Crystal record: Ba2InSi3 (Cm)

Ba2InSi3 was modelled from Ba2InGa3 (Cm) by replacing Ga by Si.

How was it computed?
Structure relaxed by PBEsol in our DFT code. Relaxed separately: the hybrid HSE06 (our DFT code).

Computing times, on virtual CPUs of a shared AMD EPYC server
Method | k-points | One run
PBEsol (our DFT code) | 10×10×7 | 2 min on 1 CPU
r2SCAN (VASP) | 10×10×7 | not given
HSEsol (our DFT code) | 8×8×6 | 75 s on 6 CPUs
HSE06 (our DFT code) | 8×8×6 | 68 s on 6 CPUs
One run is the wall time to compute the 6-atom cell from scratch, at fixed geometry with those k-points, plus any analysis of its bands, orbitals and charges, which differs between methods.

The cell's proportions changed by 41% as it relaxed. PBEsol: This metal's shear constants change too much with the k-mesh or smearing to give. The plasma energy is the unscreened one, from the bands' slopes on the Fermi surface, which was sampled on a fine grid of its own, and not on the k-mesh. It is not the plasmon's energy, which is shifted by transitions between bands. Among metals that have been measured, Drude fits to optical data mostly come within 10% of such values for simple and noble metals. They are up to about 40% lower for transition metals and their compounds, and lower still for strongly correlated ones. The mean over directions is a root mean square. The resistivity is only the part that phonons cause in a perfect, ordered crystal, by the Boltzmann equation with harmonic phonons and no thermal expansion. In tests, half of 74 compounds measured 1.1 to 2 times r2SCAN's value, or 1.2 to 2.1 times PBEsol's, in part from their defects. A quarter measured more, carbides often several times as much, and a few about a third less than was computed. The mean over directions is the inverse of the mean conductivity, and is near a polycrystal's value. HSE06 tends to make a metal's bands too wide and its moments too large, so a GGA is often nearer to measurement.

What does the calculation predict?
Method | Formation energy (eV/atom) | Volume per atom (Å³) | Resistivity from phonons at 300 K (mean over directions), in μΩ cm | Drude plasma energy (mean over directions), in eV
PBEsol | −0.360 | 26.72 | 47.7 | 3.56
HSE06 | −0.314 | 28.23 | n/a | n/a

It has no band gap in PBEsol. It has none in HSEsol or HSE06 either.

What is known of its stability?
At 0 K, PBEsol finds no imaginary vibration in a supercell of 192 atoms.

Where are the atoms?
The crystal is monoclinic (Cm). Its primitive cell in fractional coordinates:
a, b, c = 6.571, 6.571, 9.833 Å; α, β, γ = 138.97°, 138.97°, 39.05°
Si 0.6362 0.6362 0.8798
Si 0.3136 0.3136 0.5911
Si 0.2063 0.2063 0.8459
In 0.8412 0.8412 0.4678
Ba 0.9949 0.9949 0.994
Ba 0.5026 0.5026 0.3915